PbGeSi2O8 (C2)

PbGeSi2O8 was modelled from SnGeSi2O8 (C2; itself made from SiO2 by substitution) by replacing Sn by Pb.

We optimised the atoms and lattice with plane-wave PBEsol in VASP, keeping the symmetry. We then ran the hybrid HSE06@PBE (GPAW) on the result. For comparison we relaxed it with the machine-learned potential SevenNet-l3i5+D3(BJ).

Computing times, on virtual CPUs of a shared server
Method | k-points | One run
PBEsol (VASP) | 5×5×4 | not given
r2SCAN+rVV10 (VASP) | 5×5×4 | not given
HSE06@PBE (GPAW) | 3×3×2 | 2 min on 4 CPUs
SevenNet-l3i5+D3(BJ) | n/a | 1.9 s on 1 CPU
One run is the wall time to compute the 12-atom cell from scratch, at fixed geometry with those k-points, plus any analysis of its bands, orbitals and charges, which differs between methods.

Spin-orbit coupling is left out of the properties listed below, though the crystal holds Pb.

{"space_group": "C2 (No. 5)", "abc_angstrom": [6.988, 7.012, 7.429], "angles": [90, 90.34, 90], "sites": [["O", "4c", 0.2212, 0.0095, 0.0712], ["O", "4c", 0.3093, 0.4741, 0.5556], ["O", "4c", 0.0302, 0.3135, 0.7497], ["O", "4c", 0.4511, 0.1936, 0.3061], ["Si", "4c", 0.1728, 0.4995, 0.7314], ["Ge", "2b", 0, 0.8259, 0.5], ["Pb", "2a", 0, 0.194, 0]]}

Si has 4 O at 1.63 to 1.65 Å; Ge has 4 O at 1.74 to 1.75 Å; Pb has 4 O at 2.05 to 2.08 Å.

Property | Method and value
Band gap (eV) | PBEsol gives 1.97, HSE06@PBE gives 3.67
Formation energy (eV/atom) | PBEsol gives −1.988, SevenNet-l3i5+D3(BJ) gives −1.927
Volume per atom (Å³) | PBEsol gives 15.17, SevenNet-l3i5+D3(BJ) gives 14.88
Bulk modulus (GPa) | SevenNet-l3i5+D3(BJ) gives 20
Harmonic-mean electron mass (m_e) | PBEsol gives 0.799

In PBEsol the gap is direct; the valence edge is mainly O p; the conduction edge is mainly O p and Pb s.

At 0 K, SevenNet-l3i5+D3(BJ) finds no imaginary vibration in a supercell of 48 atoms.